Computed properties of La3YTe4O4 (C2)

This crystal was modelled from LaSO (Cmce) by replacing S by Te, then replacing 25% of the La by Y in an ordered pattern.

Method
Structure relaxed by r2SCAN in the program VASP. Relaxed separately: PBEsol (VASP) and the machine-learned potential SevenNet-0.

Computing times, on virtual CPUs of a shared AMD EPYC server
Method | k-points | One run
r2SCAN (VASP) | 5×5×5 | 4.8 min on 8 CPUs
PBEsol (VASP) | 5×5×5 | 4.2 min on 4 CPUs
r2SCAN+rVV10 (VASP) | 5×5×5 | 45 min on 4 CPUs
SCAN+rVV10 (VASP) | 5×5×5 | 9.1 min on 4 CPUs
SevenNet-0 | n/a | under 1 s on 1 CPU
One run is the wall time to compute the 12-atom cell from scratch, at fixed geometry with those k-points, plus any analysis of its bands, orbitals and charges, which differs between methods.

The density of states is a broadened average over interpolated bands, and can be 20% or more from the value at the Fermi level itself. The k-mesh alone can make changes of about 3% in the density of states, so its trend here is hardly resolved.

Structure
The crystal is monoclinic (C2). Its primitive cell in POSCAR format:
La3YTe4O4
1.0
-7.6419 0.0413 0.0099
-5.0731 -5.7153 -0.0099
-0.0081 0.018 6.2922
O Te Y La
4 4 1 3
Direct
0.4832 0.0211 0.2428
0.0211 0.4832 0.7572
0.9993 0.5066 0.2443
0.5066 0.9993 0.7557
0.6481 0.3476 0.6636
0.3476 0.6481 0.3364
0.1586 0.8343 0.8498
0.8343 0.1586 0.1502
0.3181 0.3181 0
0.1769 0.1769 0.5
0.8276 0.8276 0.5
0.6784 0.6784 0

Properties
Formation energy (eV/atom): r2SCAN gives −2.601, PBEsol gives −2.410, SevenNet-0 gives −2.453
Volume per atom (Å³): r2SCAN gives 23.01, PBEsol gives 22.21, SevenNet-0 gives 23.27
Bulk modulus (GPa): SevenNet-0 gives 83
Density of states within 0.4 eV of E_F (states/eV per atom): r2SCAN gives 0.18, PBEsol gives 0.22

It has no band gap in r2SCAN, and the states at the Fermi level are mainly Te p. PBEsol in the program GPAW has no result, as it didn't converge within the allowed steps.

Stability
At 0 K, SevenNet-0 finds no imaginary vibration in a supercell of 24 atoms. Its r2SCAN energy of mixing from LaTeO and YTeO in the Cmce structure is +5 meV/atom.